Orthorhombic Sr3FeIr2O9 from first principles

The starting structure is that of Ba3Ru2CuO9 (Cmcm), with Cu replaced by Fe, Ru replaced by Ir, and Ba replaced by Sr.

Method
VASP relaxed the atoms and the lattice in PBE+U, with PBE PAW potentials (O, Fe_pv, Sr_sv, Ir), a 520 eV cutoff, Gaussian smearing of 0.05 eV, U = 5.3 eV on Fe d and 5×5×2 k-points along the computed cell's own vectors. r2SCAN was run once at that geometry, with no U, from the same starting spins. The spins are collinear and spin–orbit coupling is left out, so no moment has an orbital part. An atom's moment is the part within a sphere round it, so the atoms' moments needn't add up to the cell's. In a test, such moments on V to Ni lay typically 0.2 to 0.4 μB from measured ordered moments. In a test, a search of spin orders like the one below ended with antiparallel spins for three in four known antiferromagnets, and with parallel ones for seven in eight ferromagnets.

Computing times, on virtual CPUs of a shared server
Method | k-points | Work | Runs | Total CPU time
PBE+U (VASP) | 5×5×2 | 1 cell of 30 atoms, relaxed | 6 | 6.9 h
r2SCAN (VASP) | 5×5×2 | 1 cell of 30 atoms, fixed geometry | 1 | 2.8 h
A total includes any relaxation, mostly from another method's geometry, and further runs for band edges, spin states, other properties or references, whose cells and meshes can differ.

A machine-learned potential finds that the relaxed structure, once disturbed, distorts and gains about 16 meV per atom or more. In a metal, r2SCAN tends to overstate moments. The PBE+U formation energy is against the pure elements, each relaxed by the same method but with no U on Fe. It includes the fitted corrections of Wang et al. (2021) that the Materials Project uses: −0.687 eV for each O and −2.256 eV for each Fe. In a test on known compounds, such values lay typically 0.05 eV per atom from measured enthalpies, and over 0.18 in one case of ten. It doesn't show whether the crystal is stable against other compounds.

Structure
The crystal is orthorhombic (Cmcm). Its 30-atom cell in extended XYZ format, in Å:
30
Lattice="2.8162 -4.883 0 2.8162 4.883 0 0 0 14.101" pbc="T T T"
O 4.223 -0.717 12.89
O 4.223 0.717 1.211
O 1.409 0.717 5.84
O 1.409 -0.717 8.261
O 1.409 0.717 1.211
O 1.409 -0.717 12.89
O 4.223 -0.717 8.261
O 4.223 0.717 5.84
O 2.816 3.13 1.016
O 2.816 -3.13 13.085
O 2.816 -3.13 8.066
O 2.816 3.13 6.035
O 2.816 0.015 3.525
O 2.816 -0.015 10.576
O 4.187 2.47 3.525
O 4.187 -2.47 10.576
O 1.445 -2.47 10.576
O 1.445 2.47 3.525
Fe 0 0 0
Fe 0 0 7.05
Sr 2.816 -1.635 1.215
Sr 2.816 1.635 12.886
Sr 2.816 1.635 8.265
Sr 2.816 -1.635 5.836
Sr 2.816 4.88 10.576
Sr 2.816 -4.88 3.525
Ir 2.816 -1.608 11.832
Ir 2.816 1.608 2.269
Ir 2.816 1.608 4.782
Ir 2.816 -1.608 9.319

Spin moments in μB, in the same order of atoms:
PBE+U: 0.10 0.10 −0.10 −0.10 0.10 0.10 −0.10 −0.10 0.09 0.09 −0.09 −0.09 0.00 0.00 0.00 0.00 0.00 0.00 4.24 −4.24 0.00 0.00 0.00 0.00 0.00 0.00 0.23 0.23 −0.23 −0.23
r2SCAN: 0.16 0.16 −0.16 −0.16 0.16 0.16 −0.16 −0.16 0.15 0.15 −0.15 −0.15 0.00 0.00 0.00 0.00 0.00 0.00 4.00 −4.00 0.00 0.00 0.00 0.00 0.00 0.00 0.48 0.48 −0.48 −0.48

Results
Property | Method and value
Net spin moment of the 30-atom cell | PBE+U gives 0.00 μB, r2SCAN gives 0.00 μB
Formation energy | PBE+U gives −2.145 eV/atom
Volume | PBE+U gives 12.93 Å³ per atom

In PBE+U the state given has antiparallel spins that cancel, and no gap or one of under 0.1 eV. Its spins started with sizes of 5 μB on Fe. The crystal was first relaxed from a start with parallel spins, and one other pattern of signs was then tried at that geometry. That lay 3 meV per atom of Fe below the first state, so it was relaxed in its turn and is the one given. The first had parallel spins, with a net moment of 10.49 μB for this cell. So small a difference leaves the true order open. The relaxation kept the symmetry of the atoms and their starting spins. Any distortions of under 0.02 Å were then averaged out.